CsCoSi3O8 (C2)

The starting structure is that of RbAlSi3O8 (C2), with Al replaced by Co, and Rb replaced by Cs.

Method
VASP relaxed the atoms and the lattice in PBE+U, with PBE PAW potentials (O, Si, Co, Cs_sv), a 520 eV cutoff, Gaussian smearing of 0.05 eV, U = 3.32 eV on Co d and 3×3×4 k-points along the computed cell's own vectors. r2SCAN was run once at that geometry, with no U, from the same starting spins. The spins are collinear and spin–orbit coupling is left out, so no moment has an orbital part. An atom's moment is the part within a sphere round it, so the atoms' moments needn't add up to the cell's. In a test, such moments on V to Ni lay typically 0.2 to 0.4 μB from measured ordered moments. In a test, a search of spin orders like the one below ended with antiparallel spins for three in four known antiferromagnets, and with parallel ones for seven in eight ferromagnets.

Computing times, on virtual CPUs of a shared server
Method | k-points | Work | Runs | Total CPU time
PBE+U (VASP) | 3×3×4 | 1 cell of 26 atoms, relaxed | 15 | 8.1 h
r2SCAN (VASP) | 3×3×4 | 1 cell of 26 atoms, fixed geometry | 1 | 66 min
A total includes any relaxation, mostly from another method's geometry, and further runs for band edges, spin states, other properties or references, whose cells and meshes can differ.

The PBE+U formation energy is against the pure elements, each relaxed by the same method but with no U on Co. It includes the fitted corrections of Wang et al. (2021) that the Materials Project uses: −0.687 eV for each O and −1.638 eV for each Co. In a test on known compounds, such values lay typically 0.05 eV per atom from measured enthalpies, and over 0.18 in one case of ten. It doesn't show whether the crystal is stable against other compounds.

Structure
The crystal is monoclinic (C2). Its 26-atom cell in fractional coordinates:
a, b, c = 8.237, 8.237, 7.346 Å; α, β, γ = 104.29°, 104.29°, 111.16°
O 0.3242 0.9709 0.7716
O 0.9912 0.3231 0.7717
O 0.6769 0.0088 0.2283
O 0.0291 0.6758 0.2284
O 0.169 0.831 0
O 0.8419 0.1581 0
O 0.9571 0.7057 0.6235
O 0.7134 0.9782 0.598
O 0.0218 0.2866 0.402
O 0.2943 0.0429 0.3765
O 0.2988 0.3212 0.7209
O 0.6788 0.7012 0.2791
O 0.2366 0.6101 0.7211
O 0.6448 0.2713 0.7452
O 0.7287 0.3552 0.2548
O 0.3899 0.7634 0.2789
Si 0.1334 0.38 0.6504
Si 0.62 0.8666 0.3496
Si 0.1729 0.7799 0.7726
Si 0.7927 0.1852 0.7786
Si 0.8148 0.2073 0.2214
Si 0.2201 0.8271 0.2274
Co 0.3842 0.142 0.6524
Co 0.858 0.6158 0.3476
Cs 0.6901 0.6827 0.8452
Cs 0.3173 0.3099 0.1548

Spin moments in μB, in the same order of atoms:
PBE+U: 0.17 0.01 −0.01 −0.17 0.00 0.00 −0.18 0.00 0.00 0.18 0.13 −0.13 0.01 0.15 −0.15 −0.01 0.01 −0.01 0.00 0.01 −0.01 0.00 3.08 −3.08 0.00 0.00
r2SCAN: 0.18 0.01 −0.01 −0.18 0.00 0.00 −0.20 0.00 0.00 0.20 0.15 −0.15 0.01 0.17 −0.17 −0.01 0.01 −0.01 0.01 0.00 0.00 −0.01 3.04 −3.04 0.00 0.00

Results
Property | Method and value
Net spin moment of the 26-atom cell | PBE+U gives 0.00 μB, r2SCAN gives 0.00 μB
Formation energy | PBE+U gives −2.773 eV/atom
Volume | PBE+U gives 16.08 Å³ per atom

In PBE+U the state given has antiparallel spins that cancel, and a gap at the computed k-points. Its spins started with sizes of 4 μB on Co. The crystal was first relaxed from a start with parallel spins, and one other pattern of signs was then tried at that geometry. That lay 3 meV per atom of Co below the first state, so it was relaxed in its turn and is the one given. The first had parallel spins, with a net moment of 8.00 μB for this cell. So small a difference leaves the true order open. The same was done from low starting moments on Co, which ended 41 meV per atom higher, with up to 1.9 μB on Co. The relaxation kept the symmetry of the atoms and their starting spins. Any distortions of under 0.02 Å were then averaged out.